Crystal record: MoNbNi (Ima2)

This crystal was derived from TaNbNi (Ima2) by replacing Ta by Mo.

Method
The geometry is from r2SCAN (our DFT code, 500 eV cutoff) under symmetry constraints. Values from PBEsol (our DFT code) follow a separate relaxation.

Computing times, on virtual CPUs of a shared AMD EPYC server
Method | k-points | One run
r2SCAN (our DFT code) | 10×10×10 | 1.9 min on 1 CPU
PBEsol (our DFT code) | 10×10×10 | 74 s on 1 CPU
SCAN (VASP) | 10×10×10 | not given
HSE06 (our DFT code) | 8×8×8 | 69 s on 6 CPUs
One run is the wall time to compute the 6-atom cell from scratch, at fixed geometry with those k-points, plus any analysis of its bands, orbitals and charges, which differs between methods.

The properties listed below are for a state with no moment on Ni. The plasma energy is the unscreened one, from the bands' slopes on the Fermi surface, which was sampled on a fine grid of its own, and not on the k-mesh. It is not the plasmon's energy, which is shifted by transitions between bands. Among metals that have been measured, Drude fits to optical data mostly come within 10% of such values for simple and noble metals. They are up to about 40% lower for transition metals and their compounds, and lower still for strongly correlated ones. The mean over directions is a root mean square. The resistivity is only the part that phonons cause in a perfect, ordered crystal, by the Boltzmann equation with harmonic phonons and no thermal expansion. In tests, half of 74 compounds measured 1.1 to 2 times r2SCAN's value, or 1.2 to 2.1 times PBEsol's, in part from their defects. A quarter measured more, carbides often several times as much, and a few about a third less than was computed. With a mean free path under about 3 nm a real metal's resistivity begins to saturate. That is left out, and may be why PBEsol puts titanium's and vanadium's about 25% high. Vanadium's is 60% high in r2SCAN, which makes its coupling too strong. The mean over directions is the inverse of the mean conductivity, and is near a polycrystal's value.

Properties
Property | Method and value
Formation energy (eV/atom) | r2SCAN gives −0.048, PBEsol gives −0.073
Volume per atom (Å³) | r2SCAN gives 14.73, PBEsol gives 14.46
Resistivity from phonons at 300 K (mean over directions), in μΩ cm | r2SCAN gives 64.5, PBEsol gives 60.8
Drude plasma energy (mean over directions), in eV | r2SCAN gives 3.51, PBEsol gives 3.51

It has no band gap in r2SCAN, and the states at the Fermi level are mainly Mo d, Nb d and Ni d. It has none in HSE06 either. The machine-learned potential SevenNet-0 disagrees on the formation energy, giving −0.227 eV/atom.

Stability
At 0 K, r2SCAN finds no imaginary vibration in a supercell of 384 atoms.

Structure
The crystal is orthorhombic, Ima2 (No. 46), with a = 4.777 Å, b = 6.085 Å, c = 6.079 Å. Its sites are Ni 4a (0, 0, 0.659); Nb 4b (1/4, 0.158, 0.315); Mo 4b (3/4, 0.157, 0.001).